Relaxed structures: AgAlSe2

In AgAlSe2, every Ag atom was replaced by Li, Na or Au. Each began in the structure of AgAlSe2, and the atoms and the lattice relaxed within its symmetry.

AgAlSe2 (I-42d), relaxed in mBEEF (VASP):
{"group": "I-42d", "cell": {"a": 6.016, "c": 10.984}, "sites": [["Ag", "4a", 0, 0, 0], ["Al", "4b", 0, 0, 0.5], ["Se", "8d", 0.2098, 0.25, 0.625]]}

LiAlSe2 (I-42d), relaxed in mBEEF (VASP):
{"group": "I-42d", "cell": {"a": 5.825, "c": 10.852}, "sites": [["Al", "4b", 0, 0, 0.5], ["Li", "4a", 0, 0, 0], ["Se", "8d", 0.2277, 0.25, 0.625]]}

NaAlSe2 (I-42d), relaxed in mBEEF (VASP) (doubtful: it relaxed to a cell whose proportions differ from the given one's by over 8%):
{"group": "I-42d", "cell": {"a": 6.488, "c": 9.989}, "sites": [["Al", "4b", 0, 0, 0.5], ["Na", "4a", 0, 0, 0], ["Se", "8d", 0.1891, 0.25, 0.625]]}

AuAlSe2 (I-42d), unstable to distortion according to a learned potential, relaxed in mBEEF (VASP):
{"group": "I-42d", "cell": {"a": 5.842, "c": 11.204}, "sites": [["Al", "4b", 0, 0, 0.5], ["Au", "4a", 0, 0, 0], ["Se", "8d", 0.2224, 0.25, 0.625]]}

NaAlSe2 (I-42d), held on the lattice of AgAlSe2, relaxed in PBEsol (VASP):
{"group": "I-42d", "cell": {"a": 5.908, "c": 11.036}, "sites": [["Al", "4b", 0, 0, 0.5], ["Na", "4a", 0, 0, 0], ["Se", "8d", 0.2026, 0.25, 0.625]]}

NaAlSe2 (I-42d), held on the lattice of AgAlSe2, relaxed in mBEEF (VASP):
{"group": "I-42d", "cell": {"a": 6.016, "c": 10.984}, "sites": [["Al", "4b", 0, 0, 0.5], ["Na", "4a", 0, 0, 0], ["Se", "8d", 0.198, 0.25, 0.625]]}
